Crystal record: Cs3Rb3Cl3IBr2 (Cmm2)

Cs3Rb3Cl3IBr2 was derived from CsRbClBr (P4mm; itself made from CsCl by substitution) by replacing 33.3% of the Br by I in an ordered pattern.

How was it computed?
Our DFT code relaxed the cell in PBEsol, with our DFT code's soft PAW datasets, plane waves to 420 eV, Gaussian smearing of 0.02 eV. That geometry also served for the hybrid HSE06+D4 (our DFT code).

Computing times, on virtual CPUs of a shared Intel Xeon (Granite Rapids) server
Method | k-points | One run
PBEsol (our DFT code) | 4×3×4 | 2 min on 1 CPU
r2SCAN (GPAW) | 4×3×4 | not given
HSE06+D4 (our DFT code) | 3×2×3 | 12 min on 2 CPUs
One run is the wall time to compute the 12-atom cell from scratch, at fixed geometry with those k-points, plus any analysis of its bands, orbitals and charges, which differs between methods.

The HSE06+D4 k-mesh misses a band edge, which was reached by a step of 0.19 eV along the PBEsol bands. Spin-orbit coupling is left out of the properties listed below, though the crystal holds I. The formation energy's elemental references include the Br2 molecule and the I2 molecule.

Where are the atoms?
data_Cs3Rb3Cl3IBr2
_symmetry_space_group_name_H-M 'Cmm2'
_symmetry_Int_Tables_number 35
_cell_length_a 5.816
_cell_length_b 17.468
_cell_length_c 8.279
_cell_angle_alpha 90
_cell_angle_beta 90
_cell_angle_gamma 90
loop_
_atom_site_label
_atom_site_fract_x
_atom_site_fract_y
_atom_site_fract_z
Cl1 0 0.5 0.7457
Cl2 0 0.167 0.7389
I1 0 0.5 0.2639
Br1 0 0.1674 0.2578
Rb1 0 0 0.5203
Rb2 0 0.3289 0.5096
Cs1 0 0 0.983
Cs2 0 0.3304 0.9872

What is known of its stability?
At 0 K, PBEsol finds no imaginary vibration at the zone centre. Its PBEsol energy of mixing from CsRbClBr and CsRbClI in the P4mm structure is +5 meV/atom.

What does the calculation predict?
Band gap (eV): PBEsol gives 4.11, HSE06+D4 gives 5.41
Formation energy (eV/atom): PBEsol gives −1.876
Volume per atom (Å³): PBEsol gives 35.05
Mean static permittivity: PBEsol gives 8.9

In PBEsol the gap is indirect; the valence edge is mainly Br p and I p; the conduction edge is mainly Cs s and Rb s.